Relaxed structures: Ti2TaRu3

In Ti2TaRu3, every Ti atom was replaced by Al or Nb. Each began in the structure of Ti2TaRu3, and the atoms and the lattice relaxed within its symmetry.

Ti2TaRu3 (P4/mmm), relaxed in vdW-DF-cx (VASP):
{"group": "P4/mmm", "cell": {"a": 3.071, "c": 9.303}, "sites": [["Ru", "1d", 0.5, 0.5, 0.5], ["Ru", "2h", 0.5, 0.5, 0.1744], ["Ta", "1a", 0, 0, 0], ["Ti", "2g", 0, 0, 0.3379]]}

Al2TaRu3 (P4/mmm), relaxed in PBEsol (our DFT code):
{"group": "P4/mmm", "cell": {"a": 3.06, "c": 8.992}, "sites": [["Al", "2g", 0, 0, 0.343], ["Ru", "1d", 0.5, 0.5, 0.5], ["Ru", "2h", 0.5, 0.5, 0.171], ["Ta", "1a", 0, 0, 0]]}

Al2TaRu3 (P4/mmm), relaxed in vdW-DF-cx (VASP):
{"group": "P4/mmm", "cell": {"a": 3.066, "c": 9.013}, "sites": [["Al", "2g", 0, 0, 0.3429], ["Ru", "1d", 0.5, 0.5, 0.5], ["Ru", "2h", 0.5, 0.5, 0.1711], ["Ta", "1a", 0, 0, 0]]}

Nb2TaRu3 (P4/mmm), unstable to distortion according to a learned potential, relaxed in PBEsol (our DFT code):
{"group": "P4/mmm", "cell": {"a": 3.029, "c": 10.153}, "sites": [["Nb", "2g", 0, 0, 0.3333], ["Ru", "1d", 0.5, 0.5, 0.5], ["Ru", "2h", 0.5, 0.5, 0.1564], ["Ta", "1a", 0, 0, 0]]}

Nb2TaRu3 (P4/mmm), unstable to distortion according to a learned potential, relaxed in vdW-DF-cx (VASP):
{"group": "P4/mmm", "cell": {"a": 3.033, "c": 10.166}, "sites": [["Nb", "2g", 0, 0, 0.3334], ["Ru", "1d", 0.5, 0.5, 0.5], ["Ru", "2h", 0.5, 0.5, 0.1569], ["Ta", "1a", 0, 0, 0]]}

Nb2TaRu3 (P4/mmm), unstable to distortion according to a learned potential, relaxed in r2SCAN (our DFT code):
{"group": "P4/mmm", "cell": {"a": 3.05, "c": 10.201}, "sites": [["Nb", "2g", 0, 0, 0.3334], ["Ru", "1d", 0.5, 0.5, 0.5], ["Ru", "2h", 0.5, 0.5, 0.1548], ["Ta", "1a", 0, 0, 0]]}
